Relaxed structures: NbMoCo6

In NbMoCo6, one Mo atom in 4 was replaced by Fe or W. All runs used one cell of 32 atoms, in which the atoms and the lattice relaxed.

NbMoCo6 (Pmm2), spin-polarized, relaxed in r2SCAN:
{"group": "Pmm2", "cell": {"a": 4.191, "b": 4.994, "c": 4.54}, "sites": [["Co", "1b", 0, 0.5, 0.017], ["Co", "1c", 0.5, 0, 0.6535], ["Co", "2g", 0, 0.2601, 0.4921], ["Co", "2h", 0.5, 0.2521, 0.1923], ["Mo", "1d", 0.5, 0.5, 0.7039], ["Nb", "1a", 0, 0, 0.9819]]}

NbMoCo6 (Pmm2), spin-polarized, relaxed in PBEsol:
{"group": "Pmm2", "cell": {"a": 4.045, "b": 5.078, "c": 4.437}, "sites": [["Co", "1b", 0, 0.5, 0.0235], ["Co", "1c", 0.5, 0, 0.6449], ["Co", "2g", 0, 0.2518, 0.5048], ["Co", "2h", 0.5, 0.2585, 0.1817], ["Mo", "1d", 0.5, 0.5, 0.6834], ["Nb", "1a", 0, 0, 0.0002]]}

Fe substituting for Mo in NbMoCo6 (Pmm2), 1 in 4, spin-polarized, relaxed in r2SCAN:
{"group": "Imm2", "cell": {"a": 8.329, "b": 9.975, "c": 9.133}, "sites": [["Co", "4c", 0.248, 0.5, 0.2589], ["Co", "4c", 0.2491, 0, 0.2568], ["Co", "4d", 0, 0.1233, 0.3461], ["Co", "4d", 0, 0.1235, 0.8451], ["Co", "4d", 0, 0.2492, 0.573], ["Co", "4d", 0, 0.2529, 0.0773], ["Co", "4d", 0, 0.375, 0.3474], ["Co", "4d", 0, 0.3767, 0.85], ["Co", "8e", 0.2462, 0.3827, 0.9949], ["Co", "8e", 0.2489, 0.1197, 0.9948], ["Fe", "2b", 0, 0.5, 0.1156], ["Mo", "2a", 0, 0, 0.1035], ["Mo", "2a", 0, 0, 0.6034], ["Mo", "2b", 0, 0.5, 0.6039], ["Nb", "8e", 0.2489, 0.2508, 0.7389]]}

Fe substituting for Mo in NbMoCo6 (Pmm2), 1 in 4, spin-polarized, relaxed in PBEsol:
{"group": "Imm2", "cell": {"a": 8.071, "b": 10.139, "c": 8.822}, "sites": [["Co", "4c", 0.2476, 0.5, 0.2577], ["Co", "4c", 0.2495, 0, 0.2621], ["Co", "4d", 0, 0.1203, 0.8406], ["Co", "4d", 0, 0.1209, 0.3421], ["Co", "4d", 0, 0.2502, 0.5705], ["Co", "4d", 0, 0.2521, 0.0739], ["Co", "4d", 0, 0.3804, 0.3361], ["Co", "4d", 0, 0.3816, 0.8448], ["Co", "8e", 0.2466, 0.3783, 0.0041], ["Co", "8e", 0.2493, 0.3764, 0.5018], ["Fe", "2b", 0, 0.5, 0.092], ["Mo", "2a", 0, 0, 0.0914], ["Mo", "2a", 0, 0, 0.5917], ["Mo", "2b", 0, 0.5, 0.5914], ["Nb", "8e", 0.2485, 0.2512, 0.7511]]}

W substituting for Mo in NbMoCo6 (Pmm2), 1 in 4, spin-polarized, relaxed in r2SCAN:
{"group": "Imm2", "cell": {"a": 8.381, "b": 9.994, "c": 9.075}, "sites": [["Co", "4c", 0.2498, 0.5, 0.7588], ["Co", "4c", 0.2499, 0.5, 0.2583], ["Co", "4d", 0, 0.1239, 0.8461], ["Co", "4d", 0, 0.124, 0.3462], ["Co", "4d", 0, 0.2499, 0.0765], ["Co", "4d", 0, 0.25, 0.5769], ["Co", "4d", 0, 0.3759, 0.3459], ["Co", "4d", 0, 0.3762, 0.846], ["Co", "8e", 0.2499, 0.3798, 0.9963], ["Co", "8e", 0.25, 0.1198, 0.996], ["Mo", "2a", 0, 0, 0.1023], ["Mo", "2a", 0, 0, 0.6016], ["Mo", "2b", 0, 0.5, 0.602], ["Nb", "8e", 0.2499, 0.25, 0.2411], ["W", "2b", 0, 0.5, 0.1015]]}

W substituting for Mo in NbMoCo6 (Pmm2), 1 in 4, spin-polarized, relaxed in PBEsol:
{"group": "Imm2", "cell": {"a": 8.093, "b": 10.157, "c": 8.876}, "sites": [["Co", "4c", 0.2498, 0, 0.7621], ["Co", "4c", 0.25, 0, 0.2616], ["Co", "4d", 0, 0.1208, 0.3406], ["Co", "4d", 0, 0.1208, 0.8408], ["Co", "4d", 0, 0.2499, 0.0726], ["Co", "4d", 0, 0.25, 0.5727], ["Co", "4d", 0, 0.3791, 0.341], ["Co", "4d", 0, 0.3792, 0.8407], ["Co", "8e", 0.2496, 0.1243, 0.5023], ["Co", "8e", 0.25, 0.1241, 0.0024], ["Mo", "2a", 0, 0, 0.0916], ["Mo", "2a", 0, 0, 0.5917], ["Mo", "2b", 0, 0.5, 0.5917], ["Nb", "8e", 0.25, 0.25, 0.2501], ["W", "2b", 0, 0.5, 0.0919]]}
